Computed properties of RbAlAsH (R3m)

RbAlAsH was derived from RbInBiH (R3m) by replacing In by Al, then replacing Bi by As.

How was it computed?
We optimised the atoms and lattice with plane-wave HSE06 in VASP, keeping the symmetry. For comparison we relaxed it with r2SCAN (VASP) and the machine-learned potential PET-MAD-S 1.6+D3(BJ).

Computing times, on virtual CPUs of a shared Intel Xeon server
Method | k-points | One run
HSE06 (VASP) | 4×4×4 | 3.3 min on 1 CPU
r2SCAN (VASP) | 7×7×7 | 76 s on 1 CPU
r2SCAN+D4 (VASP) | 7×7×7 | 98 s on 1 CPU
TASK (VASP) | 7×7×7 | 1.8 min on 1 CPU
PET-MAD-S 1.6+D3(BJ) | n/a | under 1 s on 1 CPU
One run is the wall time to compute the 4-atom cell from scratch, at fixed geometry with those k-points, plus any analysis of its bands, orbitals and charges, which differs between methods. Semilocal runs correct the energies, forces and stresses of HSE06 (VASP) for a coarse k-mesh, and a single run's time leaves them out.

The HSE06 k-mesh is coarse, which can put its gap about 0.05 eV off.

Where are the atoms?
data_RbAlAsH
_symmetry_space_group_name_H-M 'R3m'
_symmetry_Int_Tables_number 160
_cell_length_a 4.087
_cell_length_b 4.087
_cell_length_c 19.328
_cell_angle_alpha 90
_cell_angle_beta 90
_cell_angle_gamma 120
loop_
_atom_site_label
_atom_site_fract_x
_atom_site_fract_y
_atom_site_fract_z
H1 0 0 0.3972
Rb1 0 0 0.9915
Al1 0 0 0.4829
As1 0 0 0.1901

What does the calculation predict?
Property | HSE06 | r2SCAN | PET-MAD-S 1.6+D3(BJ)
Band gap (eV) | 2.93 | 2.55 | n/a
Formation energy (eV/atom) | −0.538 | −0.584 | −0.579
Volume per atom (Å³) | 23.30 | 23.24 | 22.71
Bulk modulus (GPa) | n/a | n/a | 37

In HSE06 the gap is direct; the valence edge is mainly As p; the conduction edge is mainly As s and Al s. The hybrid DD-r2SCANH in the program VASP has no result, as it needs a permittivity, and no sound one was reached. RPA@r2SCAN in the program VASP has no result, as it didn't converge within the allowed steps.

What is known of its stability?
At 0 K, PET-MAD-S 1.6+D3(BJ) finds no imaginary vibration in a supercell of 32 atoms.